Relaxed structures: La2Ir3NiP4

Superlattices of La2Ir3NiP4 and La2Ir3NiAs4 were built with (110) interfaces. Each has n planes of P and then n of As, and n was varied. Each stands free: its atoms and lattice relaxed, so the two kinds of layer share one in-plane lattice. The two pure crystals are given unstrained, in the same structure.

La2Ir3NiP4 (P-4m2), relaxed in r2SCAN (VASP):
{"group": "P-4m2", "cell": {"a": 4.219, "c": 9.467}, "sites": [["Ir", "1b", 0.5, 0.5, 0], ["Ir", "2g", 0, 0.5, 0.6122], ["La", "2g", 0, 0.5, 0.2529], ["Ni", "1a", 0, 0, 0], ["P", "1c", 0.5, 0.5, 0.5], ["P", "1d", 0, 0, 0.5], ["P", "2g", 0, 0.5, 0.8699]]}

La2Ir3NiAs2P2 (P-4m2), 1 + 1 superlattice, unstable to distortion according to a learned potential, relaxed in PBEsol (VASP):
{"group": "P-4m2", "cell": {"a": 4.239, "c": 9.598}, "sites": [["As", "1c", 0.5, 0.5, 0.5], ["As", "1d", 0, 0, 0.5], ["Ir", "1b", 0.5, 0.5, 0], ["Ir", "2g", 0, 0.5, 0.3679], ["La", "2g", 0, 0.5, 0.7551], ["Ni", "1a", 0, 0, 0], ["P", "2g", 0, 0.5, 0.1238]]}

La2Ir3NiAs2P2 (P2), 2 + 2 superlattice, relaxed in PBEsol (VASP):
{"group": "P2", "cell": {"a": 5.975, "b": 6.115, "c": 9.49, "beta": 90.04}, "sites": [["As", "1b", 0, 0.0003, 0.5], ["As", "1d", 0.5, 0.0001, 0.5], ["As", "2e", 0.2506, 0.7509, 0.8765], ["Ir", "1a", 0, 0.4775, 0], ["Ir", "1c", 0.5, 0.0245, 0], ["Ir", "2e", 0.2502, 0.2627, 0.3811], ["Ir", "2e", 0.2504, 0.736, 0.6132], ["La", "2e", 0.2495, 0.7487, 0.2486], ["La", "2e", 0.2497, 0.251, 0.7457], ["Ni", "1a", 0, 0.0349, 0], ["Ni", "1c", 0.5, 0.4668, 0], ["P", "1b", 0, 0.4988, 0.5], ["P", "1d", 0.5, 0.4987, 0.5], ["P", "2e", 0.2502, 0.2497, 0.1313]]}

La2Ir3NiAs4 (P-4m2), unstable to distortion according to a learned potential, relaxed in PBEsol (VASP):
{"group": "P-4m2", "cell": {"a": 4.314, "c": 9.747}, "sites": [["As", "1c", 0.5, 0.5, 0.5], ["As", "1d", 0, 0, 0.5], ["As", "2g", 0, 0.5, 0.8714], ["Ir", "1b", 0.5, 0.5, 0], ["Ir", "2g", 0, 0.5, 0.6196], ["La", "2g", 0, 0.5, 0.2502], ["Ni", "1a", 0, 0, 0]]}
